Relaxed structures: Sc6CuAuAl4

In Sc6CuAuAl4, every Sc atom was replaced by Y, Zr or Hf. Each began in the structure of Sc6CuAuAl4, and the atoms and the lattice relaxed within its symmetry.

Sc6CuAuAl4 (I4/mmm), relaxed in r2SCAN+rVV10:
{"group": "I4/mmm", "cell": {"a": 4.759, "c": 19.931}, "sites": [["Al", "4e", 0, 0, 0.1651], ["Al", "4e", 0, 0, 0.3334], ["Au", "2b", 0, 0, 0.5], ["Cu", "2a", 0, 0, 0], ["Sc", "4d", 0, 0.5, 0.25], ["Sc", "8g", 0, 0.5, 0.0797]]}

Sc6CuAuAl4 (I4/mmm), relaxed in HSEsol:
{"group": "I4/mmm", "cell": {"a": 4.754, "c": 19.713}, "sites": [["Al", "4e", 0, 0, 0.1655], ["Al", "4e", 0, 0, 0.3332], ["Au", "2b", 0, 0, 0.5], ["Cu", "2a", 0, 0, 0], ["Sc", "4d", 0, 0.5, 0.25], ["Sc", "8g", 0, 0.5, 0.0798]]}

Y6CuAuAl4 (I4/mmm), relaxed in PBEsol:
{"group": "I4/mmm", "cell": {"a": 4.886, "c": 22.483}, "sites": [["Al", "4e", 0, 0, 0.1637], ["Al", "4e", 0, 0, 0.3354], ["Au", "2b", 0, 0, 0.5], ["Cu", "2a", 0, 0, 0], ["Y", "4d", 0, 0.5, 0.25], ["Y", "8g", 0, 0.5, 0.0788]]}

Y6CuAuAl4 (I4/mmm), relaxed in r2SCAN+rVV10:
{"group": "I4/mmm", "cell": {"a": 4.93, "c": 22.598}, "sites": [["Al", "4e", 0, 0, 0.1635], ["Al", "4e", 0, 0, 0.3356], ["Au", "2b", 0, 0, 0.5], ["Cu", "2a", 0, 0, 0], ["Y", "4d", 0, 0.5, 0.25], ["Y", "8g", 0, 0.5, 0.0784]]}

Y6CuAuAl4 (I4/mmm), relaxed in HSEsol:
{"group": "I4/mmm", "cell": {"a": 4.912, "c": 22.457}, "sites": [["Al", "4e", 0, 0, 0.1637], ["Al", "4e", 0, 0, 0.3353], ["Au", "2b", 0, 0, 0.5], ["Cu", "2a", 0, 0, 0], ["Y", "4d", 0, 0.5, 0.25], ["Y", "8g", 0, 0.5, 0.0788]]}

Zr6CuAuAl4 (I4/mmm), relaxed in PBEsol:
{"group": "I4/mmm", "cell": {"a": 4.267, "c": 24.245}, "sites": [["Al", "4e", 0, 0, 0.1648], ["Al", "4e", 0, 0, 0.3353], ["Au", "2b", 0, 0, 0.5], ["Cu", "2a", 0, 0, 0], ["Zr", "4d", 0, 0.5, 0.25], ["Zr", "8g", 0, 0.5, 0.081]]}

Zr6CuAuAl4 (I4/mmm), relaxed in r2SCAN+rVV10:
{"group": "I4/mmm", "cell": {"a": 4.291, "c": 24.374}, "sites": [["Al", "4e", 0, 0, 0.1647], ["Al", "4e", 0, 0, 0.3354], ["Au", "2b", 0, 0, 0.5], ["Cu", "2a", 0, 0, 0], ["Zr", "4d", 0, 0.5, 0.25], ["Zr", "8g", 0, 0.5, 0.0811]]}

Zr6CuAuAl4 (I4/mmm), relaxed in HSEsol:
{"group": "I4/mmm", "cell": {"a": 4.272, "c": 24.225}, "sites": [["Al", "4e", 0, 0, 0.1647], ["Al", "4e", 0, 0, 0.3354], ["Au", "2b", 0, 0, 0.5], ["Cu", "2a", 0, 0, 0], ["Zr", "4d", 0, 0.5, 0.25], ["Zr", "8g", 0, 0.5, 0.0812]]}

Hf6CuAuAl4 (I4/mmm), relaxed in PBEsol:
{"group": "I4/mmm", "cell": {"a": 4.224, "c": 24.15}, "sites": [["Al", "4e", 0, 0, 0.1648], ["Al", "4e", 0, 0, 0.3352], ["Au", "2b", 0, 0, 0.5], ["Cu", "2a", 0, 0, 0], ["Hf", "4d", 0, 0.5, 0.25], ["Hf", "8g", 0, 0.5, 0.0809]]}

Hf6CuAuAl4 (I4/mmm), relaxed in r2SCAN+rVV10:
{"group": "I4/mmm", "cell": {"a": 4.238, "c": 24.218}, "sites": [["Al", "4e", 0, 0, 0.1647], ["Al", "4e", 0, 0, 0.3353], ["Au", "2b", 0, 0, 0.5], ["Cu", "2a", 0, 0, 0], ["Hf", "4d", 0, 0.5, 0.25], ["Hf", "8g", 0, 0.5, 0.0809]]}

Hf6CuAuAl4 (I4/mmm), relaxed in HSE06:
{"group": "I4/mmm", "cell": {"a": 4.273, "c": 24.333}, "sites": [["Al", "4e", 0, 0, 0.1647], ["Al", "4e", 0, 0, 0.3353], ["Au", "2b", 0, 0, 0.5], ["Cu", "2a", 0, 0, 0], ["Hf", "4d", 0, 0.5, 0.25], ["Hf", "8g", 0, 0.5, 0.0813]]}

Hf6CuAuAl4 (I4/mmm), relaxed in HSEsol:
{"group": "I4/mmm", "cell": {"a": 4.235, "c": 24.163}, "sites": [["Al", "4e", 0, 0, 0.1646], ["Al", "4e", 0, 0, 0.3354], ["Au", "2b", 0, 0, 0.5], ["Cu", "2a", 0, 0, 0], ["Hf", "4d", 0, 0.5, 0.25], ["Hf", "8g", 0, 0.5, 0.0809]]}

Y6CuAuAl4 (I4/mmm), held on the lattice of Sc6CuAuAl4, relaxed in r2SCAN:
{"group": "I4/mmm", "cell": {"a": 4.773, "c": 19.969}, "sites": [["Al", "4e", 0, 0, 0.1661], ["Al", "4e", 0, 0, 0.3326], ["Au", "2b", 0, 0, 0.5], ["Cu", "2a", 0, 0, 0], ["Y", "4d", 0, 0.5, 0.25], ["Y", "8g", 0, 0.5, 0.0813]]}

Y6CuAuAl4 (I4/mmm), held on the lattice of Sc6CuAuAl4, relaxed in PBEsol:
{"group": "I4/mmm", "cell": {"a": 4.732, "c": 19.836}, "sites": [["Al", "4e", 0, 0, 0.166], ["Al", "4e", 0, 0, 0.3327], ["Au", "2b", 0, 0, 0.5], ["Cu", "2a", 0, 0, 0], ["Y", "4d", 0, 0.5, 0.25], ["Y", "8g", 0, 0.5, 0.0815]]}

Y6CuAuAl4 (I4/mmm), held on the lattice of Sc6CuAuAl4, relaxed in r2SCAN+rVV10:
{"group": "I4/mmm", "cell": {"a": 4.759, "c": 19.924}, "sites": [["Al", "4e", 0, 0, 0.166], ["Al", "4e", 0, 0, 0.3327], ["Au", "2b", 0, 0, 0.5], ["Cu", "2a", 0, 0, 0], ["Y", "4d", 0, 0.5, 0.25], ["Y", "8g", 0, 0.5, 0.0812]]}

Y6CuAuAl4 (I4/mmm), held on the lattice of Sc6CuAuAl4, relaxed in HSEsol:
{"group": "I4/mmm", "cell": {"a": 4.756, "c": 19.698}, "sites": [["Al", "4e", 0, 0, 0.1662], ["Al", "4e", 0, 0, 0.3325], ["Au", "2b", 0, 0, 0.5], ["Cu", "2a", 0, 0, 0], ["Y", "4d", 0, 0.5, 0.25], ["Y", "8g", 0, 0.5, 0.0814]]}
